Relaxed structures: InGa4

Films of InGa4 with (100) faces were cut to different thicknesses. Each has the bulk's composition, and bare surfaces. The in-plane lattice was held at the bulk's, and all atoms relaxed.

The (100) surface of InGa4 (P4/nbm), 5.7 Å film, relaxed in PBEsol (GPAW):
10
Lattice="5.6782 0 0 0 6.2983 0 0 0 17.798" pbc="T T F"
Ga 2.126 1.943 6.624
Ga 3.552 4.356 6.624
In 0 0 7.237
Ga 3.996 1.943 8.508
Ga 1.683 4.355 8.508
Ga 1.157 1.943 9.29
Ga 4.522 4.355 9.29
In 2.839 0 10.561
Ga 4.965 1.943 11.174
Ga 0.713 4.356 11.174

The (100) surface of InGa4 (P4/nbm), 8.6 Å film, relaxed in PBEsol (GPAW):
15
Lattice="5.6782 0 0 0 6.2983 0 0 0 20.6504" pbc="T T F"
Ga 2.03 2.046 6.854
Ga 3.648 4.253 6.854
In 0 0 7.168
Ga 4.124 1.873 8.527
Ga 1.554 4.425 8.527
Ga 1.065 1.979 9.44
Ga 4.613 4.319 9.44
In 2.839 0 10.325
Ga 4.613 1.979 11.21
Ga 1.065 4.319 11.21
Ga 1.554 1.873 12.123
Ga 4.124 4.425 12.123
In 0 0 13.483
Ga 3.648 2.046 13.796
Ga 2.03 4.253 13.796

The (100) surface of InGa4 (P4/nbm), 11.4 Å film, relaxed in PBEsol (GPAW):
20
Lattice="5.6782 0 0 0 6.2983 0 0 0 23.5028" pbc="T T F"
Ga 2.008 2.066 6.9
Ga 3.67 4.232 6.9
In 0 0 7.287
Ga 4.088 1.926 8.563
Ga 1.59 4.372 8.563
Ga 0.97 1.968 9.501
Ga 4.709 4.33 9.501
In 2.839 0 10.23
Ga 4.591 1.942 11.341
Ga 1.088 4.357 11.341
Ga 1.751 1.942 12.162
Ga 3.927 4.357 12.162
In 0 0 13.273
Ga 3.809 1.968 14.002
Ga 1.87 4.33 14.002
Ga 1.249 1.926 14.939
Ga 4.429 4.372 14.939
In 2.839 0 16.216
Ga 4.847 2.066 16.603
Ga 0.831 4.232 16.603
